Relaxed structures: GeSi7

In GeSi7, every Ge atom was replaced by C or Sn. Each began in the structure of GeSi7, and the atoms and the lattice relaxed within its symmetry.

GeSi7 (P3m1), relaxed in PBEsol (VASP):
{"group": "P3m1", "cell": {"a": 3.844, "c": 12.708}, "sites": [["Ge", "1a", 0, 0, 0.2817], ["Si", "1a", 0, 0, 0.4712], ["Si", "1a", 0, 0, 0.7815], ["Si", "1a", 0, 0, 0.9678], ["Si", "1c", "2/3", "1/3", 0.0299], ["Si", "1c", "2/3", "1/3", 0.2158], ["Si", "1c", "2/3", "1/3", 0.5329], ["Si", "1c", "2/3", "1/3", 0.7193]]}

GeSi7 (P3m1), relaxed in LDA (GPAW):
{"group": "P3m1", "cell": {"a": 3.824, "c": 12.645}, "sites": [["Ge", "1a", 0, 0, 0.2818], ["Si", "1a", 0, 0, 0.4714], ["Si", "1a", 0, 0, 0.7815], ["Si", "1a", 0, 0, 0.9677], ["Si", "1c", "2/3", "1/3", 0.0298], ["Si", "1c", "2/3", "1/3", 0.2156], ["Si", "1c", "2/3", "1/3", 0.533], ["Si", "1c", "2/3", "1/3", 0.7193]]}

CSi7 (P3m1), relaxed in PBEsol (VASP):
{"group": "P3m1", "cell": {"a": 3.634, "c": 12.211}, "sites": [["C", "1a", 0, 0, 0.2843], ["Si", "1a", 0, 0, 0.4417], ["Si", "1a", 0, 0, 0.7829], ["Si", "1a", 0, 0, 0.9749], ["Si", "1c", "2/3", "1/3", 0.0481], ["Si", "1c", "2/3", "1/3", 0.2411], ["Si", "1c", "2/3", "1/3", 0.5178], ["Si", "1c", "2/3", "1/3", 0.7093]]}

CSi7 (P3m1), relaxed in LDA (GPAW):
{"group": "P3m1", "cell": {"a": 3.613, "c": 12.151}, "sites": [["C", "1a", 0, 0, 0.2843], ["Si", "1a", 0, 0, 0.4416], ["Si", "1a", 0, 0, 0.7829], ["Si", "1a", 0, 0, 0.9749], ["Si", "1c", "2/3", "1/3", 0.0482], ["Si", "1c", "2/3", "1/3", 0.241], ["Si", "1c", "2/3", "1/3", 0.5178], ["Si", "1c", "2/3", "1/3", 0.7093]]}

SnSi7 (P3m1), relaxed in PBEsol (VASP):
{"group": "P3m1", "cell": {"a": 3.914, "c": 13.004}, "sites": [["Si", "1a", 0, 0, 0.4835], ["Si", "1a", 0, 0, 0.7811], ["Si", "1a", 0, 0, 0.9634], ["Si", "1c", "2/3", "1/3", 0.0214], ["Si", "1c", "2/3", "1/3", 0.202], ["Si", "1c", "2/3", "1/3", 0.5408], ["Si", "1c", "2/3", "1/3", 0.7232], ["Sn", "1a", 0, 0, 0.2846]]}

SnSi7 (P3m1), relaxed in LDA (GPAW):
{"group": "P3m1", "cell": {"a": 3.89, "c": 12.923}, "sites": [["Si", "1a", 0, 0, 0.4832], ["Si", "1a", 0, 0, 0.7811], ["Si", "1a", 0, 0, 0.9635], ["Si", "1c", "2/3", "1/3", 0.0217], ["Si", "1c", "2/3", "1/3", 0.2024], ["Si", "1c", "2/3", "1/3", 0.5405], ["Si", "1c", "2/3", "1/3", 0.7231], ["Sn", "1a", 0, 0, 0.2847]]}

SnSi7 (P3m1), held on the lattice of GeSi7, relaxed in PBEsol (VASP):
{"group": "P3m1", "cell": {"a": 3.846, "c": 12.701}, "sites": [["Si", "1a", 0, 0, 0.4848], ["Si", "1a", 0, 0, 0.7803], ["Si", "1a", 0, 0, 0.9632], ["Si", "1c", "2/3", "1/3", 0.0201], ["Si", "1c", "2/3", "1/3", 0.2011], ["Si", "1c", "2/3", "1/3", 0.5407], ["Si", "1c", "2/3", "1/3", 0.7237], ["Sn", "1a", 0, 0, 0.2861]]}

SnSi7 (P3m1), held on the lattice of GeSi7, relaxed in LDA (GPAW):
{"group": "P3m1", "cell": {"a": 3.825, "c": 12.636}, "sites": [["Si", "1a", 0, 0, 0.4842], ["Si", "1a", 0, 0, 0.7804], ["Si", "1a", 0, 0, 0.9633], ["Si", "1c", "2/3", "1/3", 0.0205], ["Si", "1c", "2/3", "1/3", 0.2017], ["Si", "1c", "2/3", "1/3", 0.5404], ["Si", "1c", "2/3", "1/3", 0.7235], ["Sn", "1a", 0, 0, 0.2859]]}
